Magnetic moments of CsK2CoF5 (P4/mbm)

The starting structure is that of CsK2PdF5 (P4/mbm), with Pd replaced by Co.

VASP relaxed the atoms and the lattice in PBE+U, with PBE PAW potentials (F, K_sv, Co, Cs_sv), a 520 eV cutoff, Gaussian smearing of 0.05 eV, U = 3.32 eV on Co d and 3×3×4 k-points along the computed cell's own vectors. r2SCAN was run once at that geometry, with no U, from the same starting spins. The spins are collinear and spin–orbit coupling is left out, so no moment has an orbital part. An atom's moment is the part within a sphere round it, so the atoms' moments needn't add up to the cell's. In a test, such moments on V to Ni lay typically 0.2 to 0.4 μB from measured ordered moments. In a test, a search of spin orders like the one below ended with antiparallel spins for three in four known antiferromagnets, and with parallel ones for seven in eight ferromagnets.

Computing times, on virtual CPUs of a shared server
Method | k-points | Work | Runs | Total CPU time
PBE+U (VASP) | 3×3×4 | 1 cell of 18 atoms, relaxed | 4 | 52 min
r2SCAN (VASP) | 3×3×4 | 1 cell of 18 atoms, fixed geometry | 1 | 47 min
A total includes any relaxation, mostly from another method's geometry, and further runs for band edges, spin states, other properties or references, whose cells and meshes can differ.

The PBE+U formation energy is against the pure elements, each relaxed by the same method but with no U on Co. It includes the fitted corrections of Wang et al. (2021) that the Materials Project uses: −0.462 eV for each F and −1.638 eV for each Co. In a test on known compounds, such values lay typically 0.05 eV per atom from measured enthalpies, and over 0.18 in one case of ten. It doesn't show whether the crystal is stable against other compounds.

The crystal is tetragonal, P4/mbm (No. 127), with a = 7.463 Å, c = 6.315 Å. These and the sites are of the conventional cell, and the computed one has 18 atoms.

Element | Site | Position | Spin moment in PBE+U (μB) | Spin moment in r2SCAN (μB)
F | 8k | 0.1291, 0.3709, 0.2154 | 0.05 | 0.06
F | 2b | 0, 0, 1/2 | 0.00 | 0.00
K | 4h | 0.3201, 0.1799, 1/2 | 0.00 | 0.00
Co | 2d | 0, 1/2, 0 | 2.73 | 2.70
Cs | 2a | 0, 0, 0 | 0.00 | 0.00

Property | Method and value
Net spin moment of the 18-atom cell | PBE+U gives 6.00 μB, r2SCAN gives 6.01 μB
Formation energy | PBE+U gives −2.724 eV/atom
Volume | PBE+U gives 19.54 Å³ per atom

In PBE+U the state given has parallel spins, and a gap at the computed k-points. Its spins started with sizes of 4 μB on Co. The crystal was first relaxed from a start with parallel spins, and one other pattern of signs was then tried at that geometry. The first state is the one given. The other had antiparallel spins that cancel, and lay within 1 meV per atom of Co of it, above or below. So small a difference leaves the true order open. The relaxation kept the symmetry of the atoms and their starting spins. Any distortions of under 0.02 Å were then averaged out.